Relaxed structures: AlBN2

Hydrostatic pressure was applied to AlBN2. The atoms and the lattice relaxed at each pressure.

AlBN2 (Pmmn), at 2 GPa, relaxed in rev-vdW-DF2 (VASP):
{"group": "Pmmn", "origin": 2, "cell": {"a": 2.764, "b": 5.227, "c": 5.056}, "sites": [["Al", "2b", 0.25, 0.75, 0.3952], ["B", "2a", 0.25, 0.25, 0.0972], ["N", "2a", 0.25, 0.25, 0.3858], ["N", "2b", 0.25, 0.75, 0.0376]]}

AlBN2 (Pmmn), at 4 GPa, relaxed in rev-vdW-DF2 (VASP):
{"group": "Pmmn", "origin": 2, "cell": {"a": 2.759, "b": 5.082, "c": 5.059}, "sites": [["Al", "2b", 0.25, 0.75, 0.3953], ["B", "2a", 0.25, 0.25, 0.0959], ["N", "2a", 0.25, 0.25, 0.3848], ["N", "2b", 0.25, 0.75, 0.0384]]}
